Relaxed structures from a DFT study of interstitial Mn in HfO2 (P21/c)

They can include metastable forms and reference structures, such as a clean host or a free molecule. Learned potentials proposed many of the starting structures, and made any amorphous part.

A periodic cell (Hf24MnO48, charge +2, atomic moments summing to 2.9 μB), relaxed in r2SCAN:
73
Lattice="5.9776 -5.1817 -5.2301 5.9776 5.1817 -5.2301 3.3847 0 10.4407" pbc="T T T"
O 8.469 0.876 -7.012
Hf 10.159 -0.217 -6.718
Hf 7.257 -2.724 -6.323
Hf 7.278 2.359 -6.325
O 9.021 -1.748 -6.027
O 10.86 1.258 -5.318
O 6.255 -1.254 -5.141
O 11.356 -1.251 -5.113
O 6.226 3.926 -5.098
O 8.075 -3.514 -4.416
O 8.094 1.753 -4.431
Hf 9.838 -2.355 -4.133
Hf 9.859 2.728 -4.136
Hf 6.957 0.221 -3.741
Hf 12.034 0.202 -3.694
Hf 6.679 -4.977 -3.576
O 8.647 -0.87 -3.447
O 5.367 1.34 -2.758
O 5.229 -3.805 -2.67
O 10.45 1.317 -2.722
O 5.909 -1.373 -2.56
O 10.941 -1.345 -2.501
O 5.769 3.846 -2.471
O 7.604 -4.344 -1.805
O 7.632 0.845 -1.815
O 12.754 0.864 -1.803
Hf 4.46 -0.202 -1.655
O 2.535 0.822 -1.693
Hf 9.362 -0.223 -1.524
Hf 14.457 -0.214 -1.533
Hf 6.483 -2.81 -1.066
Hf 6.5 2.386 -1.085
O 8.21 3.457 -0.861
O 3.061 -1.66 -0.809
O 8.203 -1.746 -0.821
O 4.907 1.259 -0.129
O 10.001 1.258 -0.127
Mn 2.584 0.005 0.002
O 5.405 -1.265 0.077
O 10.498 -1.254 0.109
O 7.206 -3.457 0.815
O 7.203 1.744 0.799
O 12.297 1.748 0.802
Hf 8.925 -2.371 1.079
Hf 8.931 2.806 1.069
Hf 6.043 0.218 1.515
Hf 11.137 0.227 1.505
O 2.627 -0.817 1.695
O 7.746 -0.86 1.785
O 12.865 -0.843 1.799
O 7.774 4.32 1.798
O 9.613 -3.835 2.512
O 4.444 1.331 2.486
O 9.558 1.349 2.483
O 4.91 -1.342 2.7
O 10.049 -1.313 2.705
O 10.077 3.854 2.727
O 6.748 0.866 3.414
Hf 3.392 -0.182 3.699
Hf 8.466 -0.197 3.676
Hf 5.596 -2.807 4.134
Hf 5.59 2.379 4.144
O 7.315 -1.721 4.397
O 7.317 3.443 4.413
O 9.118 -3.913 5.135
O 4.02 1.245 5.11
O 9.144 1.255 5.094
O 4.523 -1.241 5.333
O 6.312 1.726 6.072
Hf 8.04 -2.368 6.277
Hf 8.021 2.801 6.298
Hf 5.152 0.186 6.744
O 6.917 -0.836 7.018

A periodic cell (Hf24MnO48, charge +4, atomic moments summing to 2.9 μB), relaxed in r2SCAN:
73
Lattice="5.9776 -5.1817 -5.2301 5.9776 5.1817 -5.2301 3.3847 0 10.4407" pbc="T T T"
O 8.464 0.906 -6.998
Hf 10.12 -0.231 -6.702
Hf 7.281 2.396 -6.327
O 8.999 -1.768 -6.003
O 10.868 1.22 -5.301
O 6.252 -1.222 -5.166
O 11.335 -1.342 -5.128
O 6.344 4.032 -5.119
O 8.027 -3.55 -4.411
O 8.119 1.804 -4.433
Hf 9.828 -2.324 -4.084
Hf 9.904 2.708 -4.131
Hf 6.997 0.249 -3.772
Hf 12.039 0.183 -3.69
Hf 6.594 -4.951 -3.53
O 8.658 -0.852 -3.459
O 5.204 -3.803 -2.65
O 5.362 1.336 -2.713
O 10.457 1.317 -2.71
O 5.961 -1.409 -2.624
O 10.947 -1.33 -2.497
O 5.763 3.855 -2.488
O 7.604 -4.374 -1.813
Hf 4.552 -0.296 -1.798
O 7.629 0.834 -1.835
O 12.76 0.863 -1.82
O 2.496 0.796 -1.652
Hf 14.469 -0.196 -1.55
Hf 9.369 -0.219 -1.509
Hf 6.585 2.441 -1.139
Hf 6.514 -2.83 -1.043
O 8.235 3.439 -0.92
O 8.231 -1.766 -0.832
O 3.098 -1.528 -0.757
O 9.972 1.258 -0.116
O 5.472 -1.312 0.047
Mn 2.768 0.132 0.044
O 4.434 0.955 0.003
O 10.517 -1.249 0.109
O 7.042 1.727 0.724
O 7.234 -3.486 0.81
O 12.289 1.741 0.784
Hf 8.935 -2.369 1.075
Hf 8.915 2.783 1.071
Hf 11.131 0.232 1.506
Hf 6.044 0.157 1.573
O 2.67 -0.741 1.653
O 7.753 -0.858 1.795
O 12.862 -0.837 1.814
O 7.763 4.285 1.789
O 9.62 -3.838 2.507
O 4.449 1.36 2.536
O 9.539 1.358 2.488
O 4.901 -1.334 2.697
O 10.048 -1.299 2.693
O 10.076 3.849 2.703
O 6.756 0.874 3.419
Hf 8.476 -0.177 3.684
Hf 3.422 -0.138 3.712
Hf 5.591 -2.818 4.134
Hf 10.614 -2.692 4.092
Hf 5.607 2.4 4.155
O 7.299 -1.706 4.387
O 7.367 3.448 4.436
O 9.101 -3.884 5.136
O 4.051 1.252 5.128
O 9.171 1.311 5.109
O 4.487 -1.251 5.337
O 6.334 1.72 6.101
Hf 8.033 -2.39 6.223
Hf 8.005 2.804 6.298
Hf 5.127 0.175 6.733
O 6.904 -0.867 7.021

A periodic cell (Hf24MnO48, charge +3, atomic moments summing to 3.8 μB), relaxed in r2SCAN:
73
Lattice="5.9776 -5.1817 -5.2301 5.9776 5.1817 -5.2301 3.3847 0 10.4407" pbc="T T T"
O 8.496 0.83 -7.112
Hf 10.258 -0.119 -6.787
Hf 7.371 2.361 -6.428
O 8.974 -1.783 -6.212
O 10.833 1.282 -5.377
O 11.258 -1.249 -5.199
O 6.319 3.973 -5.249
O 6.14 -1.258 -5.118
O 7.98 -3.43 -4.472
O 8.008 1.756 -4.487
Hf 9.757 -2.41 -4.189
Hf 9.748 2.816 -4.18
Hf 11.951 0.219 -3.761
Hf 6.888 0.212 -3.741
O 8.581 -0.868 -3.533
O 10.377 1.333 -2.79
O 5.238 1.39 -2.8
O 5.266 -3.834 -2.736
O 10.876 -1.348 -2.563
O 5.797 3.87 -2.6
O 5.748 -1.31 -2.535
O 12.674 0.838 -1.864
O 7.566 0.851 -1.873
O 2.458 0.987 -1.867
O 7.599 -4.304 -1.844
Hf 4.245 -0.229 -1.554
Hf 9.31 -0.211 -1.597
Hf 14.387 -0.227 -1.641
Hf 6.44 -2.78 -1.12
Hf 6.425 2.382 -1.143
O 3.059 -1.711 -0.885
O 8.161 -1.726 -0.862
O 8.129 3.451 -0.876
O 9.94 1.24 -0.184
O 4.819 1.264 -0.175
O 10.469 -1.265 0.059
O 5.349 -1.24 0.069
O 7.128 1.721 0.748
O 7.159 -3.453 0.764
O 12.227 1.716 0.771
Hf 8.864 -2.387 1.028
Hf 8.847 2.778 1.006
Hf 11.042 0.234 1.436
Hf 0.899 0.219 1.53
Hf 5.981 0.206 1.482
O 12.831 -0.977 1.745
O 7.688 4.3 1.732
O 7.728 -0.854 1.761
O 2.612 -0.844 1.753
O 4.414 1.344 2.447
O 9.539 1.306 2.422
O 9.487 -3.875 2.488
Mn 12.303 -2.577 2.541
O 10.021 3.832 2.623
O 10.065 -1.401 2.683
O 4.912 -1.336 2.675
O 6.708 0.86 3.422
Hf 3.337 -0.222 3.647
Hf 8.402 -0.215 3.628
Hf 5.541 -2.818 4.065
Hf 5.532 2.408 4.072
Hf 10.357 -2.821 4.281
O 7.284 -1.761 4.371
O 7.31 3.42 4.357
O 9.149 1.253 5.005
O 8.966 -3.98 5.14
O 4.03 1.247 5.085
O 4.455 -1.283 5.263
O 6.311 1.786 6.096
Hf 8.312 2.811 6.055
Hf 7.917 -2.362 6.317
Hf 5.028 0.117 6.674
O 6.792 -0.828 6.996

A periodic cell (Hf24MnO48, atomic moments summing to 2.8 μB), relaxed in r2SCAN:
73
Lattice="5.9776 -5.1817 -5.2301 5.9776 5.1817 -5.2301 3.3847 0 10.4407" pbc="T T T"
O 8.476 0.838 -7.005
Hf 10.205 -0.218 -6.728
Hf 7.312 -2.803 -6.287
Hf 7.324 2.361 -6.284
O 9.043 -1.733 -6.002
O 10.872 1.239 -5.313
O 6.239 -1.255 -5.108
O 11.373 -1.236 -5.092
O 6.206 3.901 -5.076
O 8.069 1.698 -4.416
O 7.981 -3.334 -4.285
Hf 9.789 -2.281 -4.104
Hf 9.818 2.742 -4.148
Hf 6.892 0.216 -3.691
Hf 12.026 0.211 -3.674
O 8.633 -0.795 -3.397
O 5.27 -3.85 -2.681
O 5.33 1.321 -2.719
O 10.457 1.319 -2.696
O 5.852 -1.374 -2.522
O 10.927 -1.337 -2.465
O 5.774 3.825 -2.457
O 7.613 -4.374 -1.765
O 2.533 0.867 -1.75
O 7.622 0.861 -1.773
O 12.758 0.861 -1.783
Hf 4.287 -0.247 -1.58
Hf 9.345 -0.211 -1.494
Hf 14.464 -0.236 -1.499
Hf 6.473 -2.823 -1.076
Hf 6.454 2.363 -1.048
O 3.078 -1.777 -0.803
O 8.207 -1.759 -0.809
O 8.169 3.436 -0.756
O 9.997 1.248 -0.092
O 4.878 1.267 -0.098
O 5.447 -1.3 0.096
O 10.489 -1.269 0.142
Mn 3.335 0.277 0.736
O 7.212 -3.475 0.826
O 7.192 1.712 0.836
O 12.312 1.707 0.82
Hf 8.923 -2.389 1.107
Hf 8.914 2.784 1.123
Hf 11.14 0.205 1.543
Hf 0.832 0.188 1.592
Hf 6.026 0.19 1.554
O 7.749 -0.894 1.826
O 12.852 -0.88 1.817
O 7.753 4.298 1.839
O 2.522 -1.038 1.905
O 9.573 -3.859 2.522
O 4.415 1.331 2.509
O 9.561 1.318 2.514
O 10.058 -1.351 2.746
O 4.926 -1.348 2.768
O 10.06 3.837 2.76
O 6.75 0.852 3.442
Hf 8.483 -0.226 3.715
Hf 3.362 -0.255 3.774
Hf 5.597 -2.823 4.166
Hf 5.584 2.36 4.165
O 7.313 -1.737 4.431
O 7.297 3.441 4.437
O 9.128 -3.937 5.124
O 4.019 1.23 5.141
O 9.124 1.245 5.122
O 4.502 -1.272 5.382
O 6.319 1.707 6.058
Hf 8.066 -2.393 6.313
Hf 8.037 2.787 6.33
Hf 5.154 0.199 6.789
O 6.871 -0.895 7.026

A periodic cell (Hf24MnO48, atomic moments summing to 2.9 μB), relaxed in r2SCAN:
73
Lattice="5.9776 -5.1817 -5.2301 5.9776 5.1817 -5.2301 3.3847 0 10.4407" pbc="T T T"
O 8.47 0.871 -7.018
Hf 10.182 -0.211 -6.767
Hf 7.298 -2.812 -6.337
Hf 7.303 2.388 -6.305
O 9.006 -1.719 -6.05
O 10.843 1.266 -5.345
O 6.195 -1.254 -5.134
O 11.301 -1.252 -5.144
O 6.224 3.934 -5.113
O 8.024 -3.451 -4.439
O 8.035 1.734 -4.411
Hf 9.737 -2.364 -4.159
Hf 9.774 2.801 -4.146
Hf 6.859 0.224 -3.712
Hf 11.934 0.172 -3.699
O 8.572 -0.863 -3.434
O 5.301 -3.844 -2.745
O 5.292 1.342 -2.743
O 10.339 1.321 -2.69
O 5.79 -1.343 -2.519
O 10.89 -1.328 -2.525
O 5.789 3.858 -2.51
O 7.615 -4.319 -1.839
O 7.572 0.847 -1.79
O 2.518 0.867 -1.805
O 12.716 0.907 -1.837
Hf 14.438 -0.195 -1.553
Hf 4.226 -0.216 -1.537
Hf 9.306 -0.217 -1.526
Hf 6.443 -2.819 -1.133
Hf 6.436 2.395 -1.108
Hf 11.441 2.368 -0.953
O 8.171 -1.764 -0.838
O 3.063 -1.723 -0.809
O 8.166 3.46 -0.829
O 9.895 1.224 -0.056
O 4.854 1.264 -0.135
O 5.396 -1.25 0.11
O 10.526 -1.231 0.07
O 7.246 -3.585 0.721
O 12.283 1.71 0.83
O 7.122 1.832 0.809
Hf 8.982 -2.387 1.043
Hf 8.868 2.824 1.108
Hf 0.896 0.212 1.51
Hf 11.088 0.204 1.542
Hf 5.992 0.308 1.495
O 7.813 -0.677 1.664
O 2.629 -0.854 1.795
O 12.834 -0.865 1.794
O 7.702 4.32 1.815
Mn 6.702 -2.351 2.161
O 9.607 -3.866 2.471
O 4.414 1.37 2.487
O 9.544 1.363 2.521
O 4.955 -1.311 2.719
O 10.061 -1.321 2.711
O 10.031 3.859 2.726
O 6.743 0.881 3.399
Hf 3.348 -0.203 3.68
Hf 8.468 -0.197 3.672
Hf 5.58 2.394 4.12
O 7.231 -1.7 4.378
O 7.305 3.468 4.401
O 9.1 -3.913 5.081
O 4.037 1.251 5.082
O 9.113 1.257 5.097
O 4.456 -1.25 5.362
O 6.318 1.735 6.018
Hf 8.035 -2.378 6.281
Hf 8.031 2.818 6.295
Hf 5.162 0.217 6.743
O 6.869 -0.875 7.013

A periodic cell (Hf48MnO96, charge +3, atomic moments summing to 3.8 μB), relaxed in r2SCAN:
145
Lattice="-4.249 10.3634 -5.2171 -4.249 -10.3634 -5.2171 -6.8419 0 10.4537" pbc="T T T"
Hf -7.89 0.224 -8.747
O -8.725 -1.317 -7.684
O -6.853 -4.297 -7.037
O -6.908 0.87 -7.027
Hf -10.333 -0.214 -6.678
Hf -8.022 -2.806 -6.296
Hf -8.04 2.425 -6.275
O -6.303 -1.708 -6.086
O -6.308 3.472 -6.024
O -4.512 -9.08 -5.287
O -4.484 -3.924 -5.341
O -9.589 1.258 -5.316
O -4.489 1.263 -5.346
O -4.472 6.46 -5.338
O -9.12 -1.256 -5.126
O -7.287 -3.446 -4.42
O -7.261 1.751 -4.418
O -7.297 6.907 -4.406
Hf -10.663 -2.437 -4.174
Hf -5.549 -2.382 -4.152
Hf -5.624 -7.525 -4.142
Hf -5.543 2.832 -4.13
Hf -5.612 7.979 -4.13
Hf -8.37 0.217 -3.768
Hf -8.466 -4.972 -3.695
Hf -3.356 -4.956 -3.69
Hf -3.347 0.218 -3.693
Hf -8.465 5.392 -3.685
Hf -3.342 5.412 -3.7
O -6.685 -0.845 -3.459
O -6.75 -6.031 -3.414
O -11.814 -0.891 -3.399
O -6.741 4.318 -3.416
O -9.987 1.312 -2.752
O -5.037 -8.974 -2.663
O -10.032 -3.867 -2.712
O -4.919 -3.843 -2.728
O -4.911 1.346 -2.725
O -4.913 6.532 -2.726
O -9.412 -1.41 -2.575
O -4.43 -6.505 -2.506
O -4.415 -1.335 -2.498
O -9.554 3.826 -2.487
O -4.424 3.865 -2.499
O -7.714 -4.346 -1.801
O -2.603 -4.305 -1.811
O -7.74 0.83 -1.808
O -2.6 0.884 -1.803
O -7.725 6.044 -1.799
Hf -10.807 -0.256 -1.732
O -12.805 0.822 -1.665
Hf -5.996 -5.4 -1.519
Hf -5.987 -0.22 -1.525
Hf -6.002 4.969 -1.535
Hf -8.832 -2.85 -1.073
Hf -3.788 -2.804 -1.091
Hf -8.858 2.384 -1.086
Hf -3.8 2.379 -1.088
Hf -8.919 7.533 -1.085
O -7.182 -6.918 -0.792
O -7.145 -1.743 -0.816
O -2.049 -1.726 -0.803
O -12.288 -1.572 -0.758
O -7.177 3.446 -0.816
O -2.078 3.476 -0.809
O -7.201 8.617 -0.799
O -10.467 -3.92 -0.097
O -5.344 -3.929 -0.113
O -10.558 1.169 -0.113
O -5.369 1.254 -0.115
O -10.469 6.421 -0.096
O -5.347 6.434 -0.118
Mn -12.658 0.082 0.05
O -9.98 -6.437 0.127
O -4.867 -6.438 0.116
O -9.931 -1.294 0.065
O -4.855 -1.255 0.12
O -9.983 3.903 0.128
O -4.884 3.924 0.116
O -8.135 -3.483 0.809
O -13.237 -3.422 0.807
O -13.275 1.646 0.826
O -8.197 1.726 0.799
O -3.068 1.735 0.813
O -8.148 6.888 0.802
O -8.156 -8.665 0.867
Hf -6.441 -7.558 1.077
Hf -11.465 -2.472 1.102
Hf -6.416 -2.381 1.092
Hf -6.439 2.802 1.095
Hf -11.502 2.866 1.125
Hf -9.302 -4.984 1.539
Hf -9.311 0.196 1.534
Hf -4.232 0.219 1.528
Hf -9.317 5.411 1.539
O -12.736 -0.78 1.699
O -7.614 -6.071 1.827
O -7.616 -0.885 1.808
O -2.487 -0.838 1.812
O -12.737 4.287 1.824
O -7.62 4.305 1.817
O -10.878 -3.861 2.512
O -5.791 -3.864 2.503
O -10.913 1.344 2.493
O -5.809 1.334 2.5
O -10.895 6.523 2.517
O -10.426 -6.5 2.73
O -10.469 -1.342 2.702
O -5.308 -1.345 2.732
O -5.302 3.837 2.729
O -10.406 3.861 2.734
O -10.392 9.037 2.76
O -8.584 -4.322 3.43
O -8.601 0.855 3.415
O -8.558 6.11 3.422
O -3.527 0.85 3.453
Hf -12.004 -5.381 3.704
Hf -6.873 -5.408 3.704
Hf -11.973 -0.172 3.723
Hf -6.868 -0.219 3.702
Hf -11.988 4.971 3.713
Hf -6.862 4.96 3.693
Hf -9.834 -7.887 4.134
Hf -9.749 2.379 4.145
Hf -9.796 7.538 4.139
Hf -9.75 -2.808 4.153
Hf -4.668 2.379 4.154
O -8.067 -6.919 4.447
O -8.041 -1.723 4.426
O -8.04 3.461 4.419
O -6.219 1.244 5.13
O -10.842 -6.44 5.338
O -10.839 -1.242 5.328
O -10.835 3.944 5.341
O -5.727 -1.259 5.359
O -10.829 9.15 5.373
O -9.02 -3.456 6.038
O -9.016 1.724 6.032
Hf -7.31 -2.375 6.318
Hf -7.308 2.811 6.305
Hf -5.091 0.181 6.745
O -8.456 -0.855 7.045
O -8.47 4.329 7.025
O -6.59 1.348 7.752
Hf -7.75 -0.206 8.936

A periodic cell (Hf48MnO96, charge +1, atomic moments summing to 1.9 μB), relaxed in r2SCAN:
145
Lattice="-4.249 10.3634 -5.2171 -4.249 -10.3634 -5.2171 -6.8419 0 10.4537" pbc="T T T"
Hf -7.787 0.209 -8.81
O -8.732 -1.329 -7.688
O -6.857 -4.306 -7.029
O -6.895 0.869 -7.009
Hf -10.302 -0.211 -6.7
Hf -8.031 -2.807 -6.301
Hf -8.049 2.397 -6.284
O -6.311 -1.715 -6.051
O -6.316 3.459 -6.022
O -4.547 -9.087 -5.292
O -4.487 -3.923 -5.343
O -9.602 1.257 -5.313
O -4.491 1.253 -5.346
O -4.498 6.424 -5.333
O -9.12 -1.257 -5.111
O -7.292 -3.454 -4.415
O -7.281 1.734 -4.412
O -7.308 6.897 -4.41
Hf -5.603 -7.537 -4.127
Hf -10.672 -2.397 -4.14
Hf -5.565 -2.377 -4.145
Hf -5.563 2.814 -4.13
Hf -5.61 7.976 -4.124
Hf -8.469 -4.965 -3.688
Hf -3.353 -4.961 -3.694
Hf -8.42 0.211 -3.724
Hf -3.35 0.215 -3.693
Hf -8.474 5.393 -3.681
Hf -3.347 5.4 -3.696
O -6.754 -6.036 -3.409
O -11.828 -0.871 -3.412
O -6.716 -0.86 -3.432
O -6.748 4.312 -3.41
O -5.006 -8.984 -2.672
O -10.037 -3.858 -2.714
O -4.923 -3.847 -2.729
O -9.991 1.328 -2.735
O -4.915 1.336 -2.726
O -4.918 6.518 -2.725
O -4.437 -6.506 -2.491
O -9.467 -1.381 -2.536
O -4.428 -1.337 -2.498
O -9.555 3.845 -2.48
O -4.434 3.852 -2.494
O -7.721 -4.328 -1.797
O -2.612 -4.314 -1.806
O -7.721 0.854 -1.8
O -2.609 0.873 -1.799
O -7.726 6.051 -1.795
O -12.763 0.874 -1.743
Hf -10.934 -0.21 -1.617
Hf -6.005 -5.4 -1.517
Hf -5.997 -0.22 -1.52
Hf -6.001 4.97 -1.524
Hf -8.871 -2.827 -1.078
Hf -3.795 -2.81 -1.089
Hf -8.864 2.387 -1.08
Hf -3.791 2.377 -1.081
Hf -8.91 7.549 -1.075
O -7.183 -6.91 -0.79
O -12.308 -1.691 -0.808
O -7.159 -1.737 -0.808
O -2.08 -1.727 -0.806
O -7.166 3.466 -0.795
O -2.076 3.473 -0.805
O -7.193 8.63 -0.794
O -10.468 -3.924 -0.102
O -5.358 -3.931 -0.111
O -10.435 1.281 -0.123
O -5.36 1.256 -0.111
O -10.474 6.441 -0.099
O -5.349 6.441 -0.117
Mn -12.772 0.006 0.022
O -9.987 -6.44 0.138
O -4.876 -6.441 0.128
O -9.925 -1.276 0.085
O -4.865 -1.257 0.123
O -9.974 3.941 0.129
O -4.867 3.93 0.123
O -8.162 -8.65 0.846
O -13.257 -3.455 0.808
O -8.148 -3.474 0.817
O -13.257 1.699 0.847
O -8.146 1.726 0.818
O -3.066 1.736 0.82
O -8.156 6.904 0.816
Hf -6.443 -7.557 1.095
Hf -11.512 -2.399 1.081
Hf -6.434 -2.378 1.093
Hf -11.51 2.844 1.105
Hf -6.431 2.81 1.101
Hf -9.324 -4.972 1.542
Hf -9.321 0.215 1.52
Hf -4.229 0.22 1.532
Hf -9.321 5.409 1.539
O -7.616 -6.058 1.824
O -12.799 -0.873 1.778
O -7.615 -0.873 1.811
O -2.505 -0.854 1.812
O -12.727 4.303 1.817
O -7.612 4.315 1.819
O -5.791 -3.853 2.506
O -10.894 -3.843 2.501
O -10.917 1.333 2.489
O -5.797 1.336 2.51
O -10.906 6.517 2.514
O -10.421 -6.521 2.749
O -10.45 -1.328 2.707
O -5.31 -1.337 2.739
O -10.408 3.848 2.735
O -5.302 3.846 2.742
O -10.398 9.031 2.761
O -8.592 -4.314 3.433
O -8.6 0.862 3.418
O -3.51 0.86 3.444
O -8.586 6.064 3.432
Hf -11.991 -5.392 3.708
Hf -6.877 -5.4 3.709
Hf -11.988 -0.193 3.711
Hf -6.874 -0.215 3.706
Hf -11.994 4.955 3.71
Hf -6.871 4.961 3.707
Hf -9.765 -2.803 4.142
Hf -9.756 2.372 4.147
Hf -9.804 7.522 4.146
Hf -9.801 -7.965 4.168
Hf -4.66 2.376 4.157
O -8.057 -6.908 4.441
O -8.049 -1.719 4.427
O -8.041 3.454 4.43
O -6.221 1.247 5.133
O -10.846 -1.247 5.334
O -10.841 3.923 5.348
O -10.847 -6.439 5.351
O -5.733 -1.253 5.359
O -10.886 9.082 5.372
O -9.026 -3.454 6.036
O -9.017 1.719 6.04
Hf -7.31 -2.372 6.319
Hf -7.301 2.803 6.324
Hf -5.079 0.194 6.757
O -8.467 -0.863 7.048
O -8.474 4.314 7.033
O -6.615 1.327 7.758
Hf -7.746 -0.217 8.947

A periodic cell (Hf48MnO96, charge -1, atomic moments summing to 2 μB), relaxed in r2SCAN:
145
Lattice="-4.249 10.3634 -5.2171 -4.249 -10.3634 -5.2171 -6.8419 0 10.4537" pbc="T T T"
Hf -7.701 0.216 -8.877
O -8.73 -1.343 -7.701
O -6.861 -4.309 -7.03
O -6.899 0.831 -6.993
Hf -10.277 -0.219 -6.725
Hf -8.046 -2.816 -6.306
Hf -8.038 2.369 -6.299
O -6.335 -1.731 -6.003
O -6.314 3.454 -6.035
O -4.513 -9.106 -5.345
O -4.505 -3.917 -5.339
O -9.607 1.246 -5.318
O -4.501 1.246 -5.332
O -4.509 6.436 -5.332
O -9.122 -1.261 -5.118
O -7.306 -3.47 -4.41
O -7.293 1.727 -4.407
O -7.303 6.904 -4.398
Hf -5.575 -7.552 -4.141
Hf -10.682 -2.38 -4.132
Hf -5.588 -2.382 -4.123
Hf -5.571 2.807 -4.135
Hf -5.588 7.985 -4.133
Hf -8.47 -4.989 -3.697
Hf -3.373 -4.947 -3.691
Hf -8.466 0.207 -3.695
Hf -3.359 0.214 -3.692
Hf -8.472 5.388 -3.689
Hf -3.337 5.418 -3.71
O -6.746 -6.067 -3.422
O -11.867 -0.877 -3.432
O -6.738 -0.861 -3.425
O -6.747 4.313 -3.421
O -4.987 -9.008 -2.696
O -10.04 -3.879 -2.738
O -4.937 -3.848 -2.72
O -10.021 1.326 -2.719
O -4.923 1.334 -2.725
O -4.924 6.512 -2.73
O -9.507 -1.381 -2.551
O -4.432 -6.515 -2.495
O -4.439 -1.337 -2.487
O -9.549 3.837 -2.488
O -4.441 3.843 -2.494
O -7.709 -4.365 -1.822
O -2.63 -4.305 -1.786
O -7.723 0.851 -1.8
O -2.616 0.866 -1.804
O -7.729 6.042 -1.796
O -12.838 0.867 -1.75
Hf -6.005 -5.421 -1.519
Hf -11.079 -0.262 -1.536
Hf -6.009 -0.226 -1.519
Hf -6.01 4.955 -1.527
Hf -8.875 -2.842 -1.115
Hf -3.803 -2.807 -1.074
Hf -8.902 2.354 -1.065
Hf -3.787 2.374 -1.085
Hf -8.909 7.553 -1.077
O -12.231 -1.869 -0.918
O -7.182 -6.926 -0.797
O -7.119 -1.783 -0.842
O -2.086 -1.722 -0.805
O -7.183 3.443 -0.816
O -2.071 3.466 -0.818
O -7.187 8.626 -0.807
O -10.437 -3.965 -0.125
O -5.344 -3.953 -0.11
O -5.356 1.247 -0.116
O -10.499 1.281 -0.104
O -10.48 6.45 -0.107
O -5.357 6.428 -0.125
O -9.753 -1.357 0.032
O -9.986 -6.461 0.131
O -4.871 -6.457 0.123
O -4.864 -1.259 0.131
O -4.881 3.912 0.115
O -9.963 3.959 0.109
O -8.164 -8.65 0.826
O -13.266 -3.462 0.795
O -8.117 -3.517 0.787
Mn -12.02 0.361 0.795
O -8.173 1.702 0.801
O -3.049 1.721 0.805
O -8.158 6.9 0.813
O -13.392 1.888 0.947
Hf -11.485 -2.312 1.009
Hf -6.442 -7.569 1.099
Hf -6.448 -2.383 1.086
Hf -6.465 2.783 1.083
Hf -11.557 2.924 1.111
Hf -9.334 -4.963 1.526
Hf -9.401 0.158 1.517
Hf -4.229 0.216 1.529
Hf -9.325 5.406 1.534
O -7.617 -6.07 1.819
O -7.628 -0.917 1.819
O -2.509 -0.862 1.802
O -7.615 4.3 1.798
O -12.726 4.405 1.827
O -12.866 -0.993 1.87
O -5.784 -3.855 2.498
O -10.877 -3.841 2.497
O -5.804 1.323 2.497
O -10.955 1.373 2.514
O -10.9 6.527 2.508
O -10.416 -6.526 2.741
O -5.303 -1.342 2.737
O -5.308 3.826 2.73
O -10.419 3.868 2.742
O -10.419 9.032 2.741
O -10.42 -1.334 2.787
O -8.576 -4.311 3.422
O -8.614 0.859 3.417
O -3.5 0.855 3.429
O -8.608 5.997 3.426
Hf -11.981 -5.386 3.693
Hf -6.863 -5.394 3.691
Hf -12.004 -0.24 3.75
Hf -6.895 -0.226 3.687
Hf -6.874 4.949 3.7
Hf -11.994 4.983 3.723
Hf -9.777 -7.978 4.148
Hf -9.77 -2.818 4.138
Hf -9.768 2.368 4.137
Hf -4.664 2.362 4.147
Hf -9.751 7.539 4.143
O -8.05 -6.893 4.43
O -8.056 -1.723 4.431
O -8.044 3.437 4.416
O -6.228 1.243 5.113
O -10.86 -6.416 5.34
O -5.74 -1.257 5.346
O -10.876 9.101 5.346
O -10.868 -1.261 5.367
O -10.849 3.925 5.351
O -9.041 -3.442 6.047
O -9.033 1.718 6.034
Hf -7.307 -2.371 6.314
Hf -7.308 2.796 6.312
Hf -5.082 0.205 6.766
O -8.482 -0.868 7.038
O -8.473 4.31 7.027
O -6.655 1.334 7.727
Hf -7.737 -0.225 8.929
